Tetragonal Ba4Co2Ag2CN from first principles

This crystal was modelled from Ba2CoAgN (P4/mmm) by replacing 50% of the N by C in an ordered pattern.

How was it computed?
We optimised the atoms and lattice with plane-wave r2SCAN in our DFT code, keeping the symmetry. For comparison we relaxed it with the hybrid HSE06 (our DFT code), PBEsol (our DFT code) and the machine-learned potential MACE-MPA-0.

Computing times, on virtual CPUs of a shared AMD EPYC server
Method | k-points | One run
r2SCAN (our DFT code) | 6×6×6 | 88 s on 1 CPU
PBEsol (our DFT code) | 6×6×6 | 45 s on 1 CPU
TM (VASP) | 6×6×6 | not given
r2SCAN (our DFT code, second run) | 6×6×6 | 50 s on 1 CPU
HISS (our DFT code) | 6×6×6 | 68 s on 8 CPUs
HSE06 (our DFT code) | 6×6×6 | 69 s on 8 CPUs
MACE-MPA-0 | n/a | under 1 s on 1 CPU
PBEsol+DMFT (w2dynamics) | 6×6×6 | not given
One run is the wall time to compute the 10-atom cell from scratch, at fixed geometry with those k-points, plus any analysis of its bands, orbitals and charges, which differs between methods. DMFT's k-points and times are for primitive cells, which can have fewer atoms, and one run covers its bands and all the iterations of its loop.

The properties listed below are for a state with no moment on Co. The formation energy's elemental references include diamond-cubic C. HSE06 tends to make a metal's bands too wide and its moments too large, so a GGA is often nearer to measurement. The density of states is a broadened average over interpolated bands, and can be 20% or more from the value at the Fermi level itself.

Where are the atoms?
The crystal is tetragonal (I4/mmm). Its primitive cell in extended XYZ format, in Å:
10
Lattice="5.8213 0 3.5818 0 5.8213 3.5818 0 -5.8213 3.5818" pbc="T T T"
C 0 0 1.791
N 0 0 5.373
Co 0 0 0.009
Co 0 0 3.573
Ag 2.911 -2.911 3.582
Ag 2.911 2.911 3.582
Ba 0 -2.893 5.373
Ba 0 2.893 5.373
Ba 2.928 0 8.954
Ba 2.893 0 5.373

What is known of its stability?
At 0 K, r2SCAN finds it unstable, with imaginary vibration at the zone centre (down to 29i cm⁻¹).

What does the calculation predict?
Method | Formation energy (eV/atom) | Volume per atom (Å³) | Density of states within 0.4 eV of E_F (states/eV per atom)
r2SCAN | −0.164 | 24.28 | 0.51
HSE06 | 0.010 | 24.24 | 0.37
PBEsol | −0.171 | 23.30 | 0.56
MACE-MPA-0 | −0.130 | 25.10 | n/a

It has no band gap in r2SCAN. It has none in HISS or HSE06 either. Dynamical mean-field theory (PBEsol+DMFT in w2dynamics; U = 8.1 eV and J = 0.88 eV on Co d; a static U of 6 eV on N p) describes the paramagnet at 600 K. Such results depend on U and J, and some true Mott insulators stay metals. The paramagnet is a metal whose quasiparticles are damped, so its mass enhancement is rough. It has a mass enhancement of 3.3 and unscreened d moments of up to 1.1 μB.